Relaxed structures: TiSn2Se6

In TiSn2Se6, every Ti atom was replaced by V, Zr or Pt. Each began in the structure of TiSn2Se6, and the atoms and the lattice relaxed within its symmetry.

TiSn2Se6 (R-3), relaxed in rVV10 (our DFT code):
{"group": "R-3", "cell": {"a": 6.756, "c": 17.486}, "sites": [["Se", "18f", 0.0008, 0.313, 0.9115], ["Sn", "6c", 0, 0, 0.3338], ["Ti", "3a", 0, 0, 0]]}

TiSn2Se6 (R-3), relaxed in LDA (VASP):
{"group": "R-3", "cell": {"a": 6.562, "c": 16.719}, "sites": [["Se", "18f", 0.0017, 0.6883, 0.9094], ["Sn", "6c", 0, 0, 0.3343], ["Ti", "3a", 0, 0, 0]]}

VSn2Se6 (R-3), not the ground state, relaxed in rVV10 (our DFT code) (doubtful):
{"group": "R-3", "cell": {"a": 6.773, "c": 16.949}, "sites": [["Se", "18f", 0.0014, 0.7002, 0.0887], ["Sn", "6c", 0, 0, 0.333], ["V", "3a", 0, 0, 0]]}

VSn2Se6 (R-3), not the ground state, relaxed in LDA (VASP) (doubtful):
{"group": "R-3", "cell": {"a": 6.58, "c": 16.139}, "sites": [["Se", "18f", 0.0012, 0.7, 0.0909], ["Sn", "6c", 0, 0, 0.3331], ["V", "3a", 0, 0, 0]]}

VSn2Se6 (R-3), not the ground state, relaxed in HSE06+D3(BJ) (our DFT code) (doubtful):
{"group": "R-3", "cell": {"a": 6.461, "c": 16.904}, "sites": [["Se", "18f", 0.0034, 0.3073, 0.0878], ["Sn", "6c", 0, 0, 0.3316], ["V", "3a", 0, 0, 0]]}

ZrSn2Se6 (R-3), relaxed in rVV10 (our DFT code):
{"group": "R-3", "cell": {"a": 6.815, "c": 18.116}, "sites": [["Se", "18f", 0.0021, 0.6723, 0.9119], ["Sn", "6c", 0, 0, 0.334], ["Zr", "3a", 0, 0, 0]]}

ZrSn2Se6 (R-3), relaxed in LDA (VASP):
{"group": "R-3", "cell": {"a": 6.608, "c": 17.548}, "sites": [["Se", "18f", 0.0015, 0.6635, 0.5772], ["Sn", "6c", 0, 0, 0.3346], ["Zr", "3a", 0, 0, 0]]}

PtSn2Se6 (R-3), relaxed in rVV10 (our DFT code):
{"group": "R-3", "cell": {"a": 6.747, "c": 17.326}, "sites": [["Pt", "3a", 0, 0, 0], ["Se", "18f", 0.0068, 0.6952, 0.0872], ["Sn", "6c", 0, 0, 0.3304]]}

PtSn2Se6 (R-3), relaxed in LDA (VASP):
{"group": "R-3", "cell": {"a": 6.566, "c": 16.591}, "sites": [["Pt", "3a", 0, 0, 0], ["Se", "18f", 0.0084, 0.6965, 0.0888], ["Sn", "6c", 0, 0, 0.3296]]}

PtSn2Se6 (R-3), relaxed in r2SCAN+D3(BJ) (our DFT code):
{"group": "R-3", "cell": {"a": 6.549, "c": 18.012}, "sites": [["Pt", "3a", 0, 0, 0], ["Se", "18f", 0.0044, 0.6924, 0.0824], ["Sn", "6c", 0, 0, 0.3316]]}

PtSn2Se6 (R-3), relaxed in HSE06+D3(BJ) (our DFT code):
{"group": "R-3", "cell": {"a": 6.483, "c": 17.083}, "sites": [["Pt", "3a", 0, 0, 0], ["Se", "18f", 0.0068, 0.6931, 0.0861], ["Sn", "6c", 0, 0, 0.3303]]}

ZrSn2Se6 (R-3), held on the lattice of TiSn2Se6, relaxed in rVV10 (our DFT code):
{"group": "R-3", "cell": {"a": 6.756, "c": 17.486}, "sites": [["Se", "18f", 0.0026, 0.3295, 0.9087], ["Sn", "6c", 0, 0, 0.3342], ["Zr", "3a", 0, 0, 0]]}

ZrSn2Se6 (R-3), held on the lattice of TiSn2Se6, relaxed in LDA (VASP):
{"group": "R-3", "cell": {"a": 6.562, "c": 16.72}, "sites": [["Se", "18f", 0.0026, 0.3397, 0.5729], ["Sn", "6c", 0, 0, 0.3349], ["Zr", "3a", 0, 0, 0]]}

ZrSn2Se6 (R-3), held on the lattice of TiSn2Se6, relaxed in r2SCAN+D3(BJ) (our DFT code) (doubtful: it relaxed to a cell whose proportions differ from the given one's by over 8%):
{"group": "R-3", "cell": {"a": 6.533, "c": 18.343}, "sites": [["Se", "18f", 0.0003, 0.6691, 0.2467], ["Sn", "6c", 0, 0, 0.3341], ["Zr", "3a", 0, 0, 0]]}

ZrSn2Se6 (R-3), held on the lattice of TiSn2Se6, relaxed in HSE06+D3(BJ) (our DFT code):
{"group": "R-3", "cell": {"a": 6.432, "c": 17.782}, "sites": [["Se", "18f", 0.0003, 0.3305, 0.7562], ["Sn", "6c", 0, 0, 0.3346], ["Zr", "3a", 0, 0, 0]]}
